In3GaAsN3 (Pm)

This crystal was derived from In3GaN4 (Pm; itself made from InN by substitution) by replacing 25% of the N by As in an ordered pattern.

We optimised the atoms and lattice with plane-wave PBEsol in VASP, keeping the symmetry. For comparison we relaxed it with the machine-learned potential PET-MAD-S 1.6.

Computing times, on virtual CPUs of a shared server
Method | k-points | One run
PBEsol (VASP) | 4×10×4 | 3.2 min on 12 CPUs
PET-MAD-S 1.6 | n/a | under 1 s on 1 CPU
One run is the wall time to compute the 16-atom cell from scratch, at fixed geometry with those k-points, plus any analysis of its bands, orbitals and charges, which differs between methods.

The density of states is a broadened average over interpolated bands, and can be 20% or more from the value at the Fermi level itself.

The crystal is monoclinic (Pm). Its primitive cell in extended XYZ format, in Å:
16
Lattice="-8.9136 0.1025 0 0 0 -3.5331 0.7194 -8.5824 0" pbc="T T T"
N -3.958 -5.223 0
N -1.46 -7.819 -1.767
N -3.438 -1.847 0
N -8.681 -1.075 0
N -5.895 -3.291 -1.767
N -7.468 -6.146 0
As -4.866 -8.47 -1.767
As -0.882 -4.277 -1.767
Ga -3.392 -0.796 -1.767
Ga -4.785 -3.386 0
In -5.458 -6.779 0
In -7.492 -1.595 -1.767
In -1.415 -2.554 0
In -2.826 -5.95 -1.767
In -7.364 -4.898 -1.767
In -0.107 -7.803 0

Formation energy (eV/atom): PBEsol gives 0.030, PET-MAD-S 1.6 gives −0.054
Volume per atom (Å³): PBEsol gives 16.88, PET-MAD-S 1.6 gives 16.97
Bulk modulus (GPa): PET-MAD-S 1.6 gives 109
Density of states within 0.4 eV of E_F (states/eV per atom): PBEsol gives 0.10

It has no band gap in PBEsol, and the states at the Fermi level are mainly As p and N p.

At 0 K, PET-MAD-S 1.6 finds no imaginary vibration in a supercell of 32 atoms. In PBEsol it is unstable against its elements.